Relaxed structures: Sr6In2O

In Sr6In2O, every In atom was replaced by Al or Ga. Each began in the structure of Sr6In2O, and the atoms and the lattice relaxed within its symmetry.

Sr6In2O (Fm-3m), unstable to distortion according to a learned potential, relaxed in WC (GPAW):
{"group": "Fm-3m", "cell": {"a": 10.553}, "sites": [["In", "8c", 0.25, 0.25, 0.25], ["O", "4a", 0, 0, 0], ["Sr", "24e", 0, 0, 0.2418]]}

Sr6In2O (Fm-3m), unstable to distortion according to a learned potential, relaxed in r2SCAN+rVV10 (our DFT code):
{"group": "Fm-3m", "cell": {"a": 10.616}, "sites": [["In", "8c", 0.25, 0.25, 0.25], ["O", "4a", 0, 0, 0], ["Sr", "24e", 0, 0, 0.2413]]}

Sr6In2O (Fm-3m), unstable to distortion according to a learned potential, relaxed in TM (VASP):
{"group": "Fm-3m", "cell": {"a": 10.612}, "sites": [["In", "8c", 0.25, 0.25, 0.25], ["O", "4a", 0, 0, 0], ["Sr", "24e", 0, 0, 0.2419]]}

Sr6In2O (Fm-3m), unstable to distortion according to a learned potential, relaxed in vdW-DF (SIESTA):
{"group": "Fm-3m", "cell": {"a": 10.776}, "sites": [["In", "8c", 0.25, 0.25, 0.25], ["O", "4a", 0, 0, 0], ["Sr", "24e", 0, 0, 0.2427]]}

Sr6Al2O (Fm-3m), unstable to distortion according to a learned potential, relaxed in PBEsol (our DFT code):
{"group": "Fm-3m", "cell": {"a": 10.462}, "sites": [["Al", "8c", 0.25, 0.25, 0.25], ["O", "4a", 0, 0, 0], ["Sr", "24e", 0, 0, 0.2418]]}

Sr6Al2O (Fm-3m), unstable to distortion according to a learned potential, relaxed in WC (GPAW):
{"group": "Fm-3m", "cell": {"a": 10.485}, "sites": [["Al", "8c", 0.25, 0.25, 0.25], ["O", "4a", 0, 0, 0], ["Sr", "24e", 0, 0, 0.2422]]}

Sr6Al2O (Fm-3m), unstable to distortion according to a learned potential, relaxed in r2SCAN+rVV10 (our DFT code):
{"group": "Fm-3m", "cell": {"a": 10.55}, "sites": [["Al", "8c", 0.25, 0.25, 0.25], ["O", "4a", 0, 0, 0], ["Sr", "24e", 0, 0, 0.2417]]}

Sr6Al2O (Fm-3m), unstable to distortion according to a learned potential, relaxed in TM (VASP):
{"group": "Fm-3m", "cell": {"a": 10.518}, "sites": [["Al", "8c", 0.25, 0.25, 0.25], ["O", "4a", 0, 0, 0], ["Sr", "24e", 0, 0, 0.2425]]}

Sr6Al2O (Fm-3m), unstable to distortion according to a learned potential, relaxed in HSE06 (our DFT code):
{"group": "Fm-3m", "cell": {"a": 10.623}, "sites": [["Al", "8c", 0.25, 0.25, 0.25], ["O", "4a", 0, 0, 0], ["Sr", "24e", 0, 0, 0.2412]]}

Sr6Al2O (Fm-3m), unstable to distortion according to a learned potential, relaxed in vdW-DF (SIESTA):
{"group": "Fm-3m", "cell": {"a": 10.672}, "sites": [["Al", "8c", 0.25, 0.25, 0.25], ["O", "4a", 0, 0, 0], ["Sr", "24e", 0, 0, 0.2433]]}

Sr6Ga2O (Fm-3m), unstable to distortion according to a learned potential, relaxed in PBEsol (our DFT code):
{"group": "Fm-3m", "cell": {"a": 10.375}, "sites": [["Ga", "8c", 0.25, 0.25, 0.25], ["O", "4a", 0, 0, 0], ["Sr", "24e", 0, 0, 0.2427]]}

Sr6Ga2O (Fm-3m), unstable to distortion according to a learned potential, relaxed in WC (GPAW):
{"group": "Fm-3m", "cell": {"a": 10.401}, "sites": [["Ga", "8c", 0.25, 0.25, 0.25], ["O", "4a", 0, 0, 0], ["Sr", "24e", 0, 0, 0.243]]}

Sr6Ga2O (Fm-3m), unstable to distortion according to a learned potential, relaxed in r2SCAN+rVV10 (our DFT code):
{"group": "Fm-3m", "cell": {"a": 10.434}, "sites": [["Ga", "8c", 0.25, 0.25, 0.25], ["O", "4a", 0, 0, 0], ["Sr", "24e", 0, 0, 0.2428]]}

Sr6Ga2O (Fm-3m), unstable to distortion according to a learned potential, relaxed in TM (VASP):
{"group": "Fm-3m", "cell": {"a": 10.44}, "sites": [["Ga", "8c", 0.25, 0.25, 0.25], ["O", "4a", 0, 0, 0], ["Sr", "24e", 0, 0, 0.2433]]}

Sr6Ga2O (Fm-3m), unstable to distortion according to a learned potential, relaxed in HSE06 (our DFT code):
{"group": "Fm-3m", "cell": {"a": 10.552}, "sites": [["Ga", "8c", 0.25, 0.25, 0.25], ["O", "4a", 0, 0, 0], ["Sr", "24e", 0, 0, 0.2421]]}

Sr6Ga2O (Fm-3m), unstable to distortion according to a learned potential, relaxed in vdW-DF (SIESTA):
{"group": "Fm-3m", "cell": {"a": 10.619}, "sites": [["Ga", "8c", 0.25, 0.25, 0.25], ["O", "4a", 0, 0, 0], ["Sr", "24e", 0, 0, 0.244]]}

Sr6Al2O (Fm-3m), held on the lattice of Sr6In2O, relaxed in r2SCAN (our DFT code):
{"group": "Fm-3m", "cell": {"a": 10.678}, "sites": [["Al", "8c", 0.25, 0.25, 0.25], ["O", "4a", 0, 0, 0], ["Sr", "24e", 0, 0, 0.2411]]}

Sr6Al2O (Fm-3m), held on the lattice of Sr6In2O, relaxed in PBEsol (our DFT code):
{"group": "Fm-3m", "cell": {"a": 10.543}, "sites": [["Al", "8c", 0.25, 0.25, 0.25], ["O", "4a", 0, 0, 0], ["Sr", "24e", 0, 0, 0.2414]]}

Sr6Al2O (Fm-3m), held on the lattice of Sr6In2O, relaxed in WC (GPAW):
{"group": "Fm-3m", "cell": {"a": 10.554}, "sites": [["Al", "8c", 0.25, 0.25, 0.25], ["O", "4a", 0, 0, 0], ["Sr", "24e", 0, 0, 0.2418]]}

Sr6Al2O (Fm-3m), held on the lattice of Sr6In2O, relaxed in r2SCAN+rVV10 (our DFT code):
{"group": "Fm-3m", "cell": {"a": 10.616}, "sites": [["Al", "8c", 0.25, 0.25, 0.25], ["O", "4a", 0, 0, 0], ["Sr", "24e", 0, 0, 0.2413]]}

Sr6Al2O (Fm-3m), held on the lattice of Sr6In2O, relaxed in TM (VASP):
{"group": "Fm-3m", "cell": {"a": 10.612}, "sites": [["Al", "8c", 0.25, 0.25, 0.25], ["O", "4a", 0, 0, 0], ["Sr", "24e", 0, 0, 0.242]]}

Sr6Al2O (Fm-3m), held on the lattice of Sr6In2O, relaxed in HSE06 (our DFT code):
{"group": "Fm-3m", "cell": {"a": 10.721}, "sites": [["Al", "8c", 0.25, 0.25, 0.25], ["O", "4a", 0, 0, 0], ["Sr", "24e", 0, 0, 0.2407]]}

Sr6Al2O (Fm-3m), held on the lattice of Sr6In2O, relaxed in vdW-DF (SIESTA):
{"group": "Fm-3m", "cell": {"a": 10.776}, "sites": [["Al", "8c", 0.25, 0.25, 0.25], ["O", "4a", 0, 0, 0], ["Sr", "24e", 0, 0, 0.2427]]}
